Computed properties of Sr2RuSnO6 (P4/mbm)

Sr2RuSnO6 was derived from Sr2RuSnO6 (I4/m; itself made from SrRuO3 by substitution) by rearranging the Ru and Sn atoms into a pattern of space group P4/mbm.

The geometry is from PBEsol (VASP, 520 eV cutoff) under symmetry constraints. Single-point runs followed with the hybrid HSE06 (VASP).

Computing times, on virtual CPUs of a shared server
Method | k-points | One run
PBEsol (VASP) | 6×6×4 | 2.3 min on 16 CPUs
TPSS (VASP) | 6×6×4 | 7.1 min on 16 CPUs
HSE06 (VASP) | 3×3×2 | 40 min on 16 CPUs
One run is the wall time to compute the 20-atom cell from scratch, at fixed geometry with those k-points, plus any analysis of its bands, orbitals and charges, which differs between methods.

The density of states is a broadened average over interpolated bands, and can be 20% or more from the value at the Fermi level itself. Bulk Sr2RuSnO6 (P4/mbm order) was computed with parallel spins. At its relaxed geometry under PBEsol, one antiparallel start ends about 15 meV per magnetic atom higher, and no other order was tried.

Method | Formation energy (eV/atom) | Spin moment per atom (μB) | Volume per atom (Å³) | Density of states within 0.4 eV of E_F (states/eV per atom)
PBEsol | −2.107 | 0.14 | 12.55 | 0.31
HSE06 | n/a | 0.20 | n/a | n/a

It has no band gap in PBEsol, and the states at the Fermi level are mainly Ru d and O p.

At 0 K, the machine-learned potential MACE-MPA-0 finds it unstable, with imaginary vibration at the zone centre (down to 54i cm⁻¹).

The crystal is tetragonal (P4/mbm). Its primitive cell in POSCAR format:
Sr2RuSnO6
1.0
0 -5.5242 0
-5.5242 0 0
0 0 -8.2222
O Sr Ru Sn
12 4 2 2
Direct
0.8129 0.3201 0.5
0.2846 0.7918 0
0.3129 0.1871 0.5
0.7846 0.7154 0
0.2082 0.2918 0
0.6799 0.8201 0.5
0.7082 0.2154 0
0.1799 0.6871 0.5
0.9964 0.0036 0.7541
0.4964 0.5036 0.2459
0.9964 0.0036 0.2459
0.4964 0.5036 0.7541
0.4964 0.0036 0.7601
0.9964 0.5036 0.2399
0.9964 0.5036 0.7601
0.4964 0.0036 0.2399
0.9964 0.0036 0
0.4964 0.5036 0
0.4964 0.5036 0.5
0.9964 0.0036 0.5